Computed properties of Au2Ag3Pd3In2 (Pm)

Au2Ag3Pd3In2 was built from AuAg3In (R3m; itself made from Ag4In by substitution) by replacing 50% of the Ag by Pd in an ordered pattern.

The geometry is from PBEsol (Quantum ESPRESSO, 50 Ry cutoff) under symmetry constraints. Single-point runs followed with LAK (VASP). Values from the machine-learned potential SevenNet-l3i5 follow a separate relaxation.

Computing times, on virtual CPUs of a shared server
Method | k-points | One run
PBEsol (Quantum ESPRESSO) | 11×6×3 | 6.6 min on 16 CPUs
LAK (VASP) | 11×6×3 | not given
SevenNet-l3i5 | n/a | under 1 s on 1 CPU
One run is the wall time to compute the 10-atom cell from scratch, at fixed geometry with those k-points, plus any analysis of its bands, orbitals and charges, which differs between methods.

The density of states is a broadened average over interpolated bands, and can be 20% or more from the value at the Fermi level itself. The k-mesh alone changes the proportions of a cell here by 2.4%, so axial ratios and single lattice constants are uncertain by about that much.

Property | PBEsol | SevenNet-l3i5 | LAK
Formation energy (eV/atom) | −0.094 | −0.095 | n/a
Volume per atom (Å³) | 16.99 | 18.08 | n/a
Bulk modulus (GPa) | n/a | 102 | n/a
Density of states within 0.4 eV of E_F (states/eV per atom) | 0.33 | n/a | 0.28

It has no band gap in PBEsol.

At 0 K, SevenNet-l3i5 finds no imaginary vibration in a supercell of 80 atoms.

data_Au2Ag3Pd3In2
_symmetry_space_group_name_H-M 'Pm'
_symmetry_Int_Tables_number 6
_cell_length_a 5.013
_cell_length_b 3.032
_cell_length_c 11.257
_cell_angle_alpha 90
_cell_angle_beta 96.88
_cell_angle_gamma 90
loop_
_atom_site_label
_atom_site_fract_x
_atom_site_fract_y
_atom_site_fract_z
Pd1 0.1035 0.5 0.8073
Ag1 0.6079 0 0.7894
Ag2 0.1918 0 0.6053
Pd2 0.7031 0.5 0.5952
Pd3 0.8956 0.5 0.194
Ag3 0.3983 0 0.2066
In1 0.002 0 0.0007
In2 0.5023 0.5 0.998
Au1 0.8024 0 0.3989
Au2 0.2933 0.5 0.4045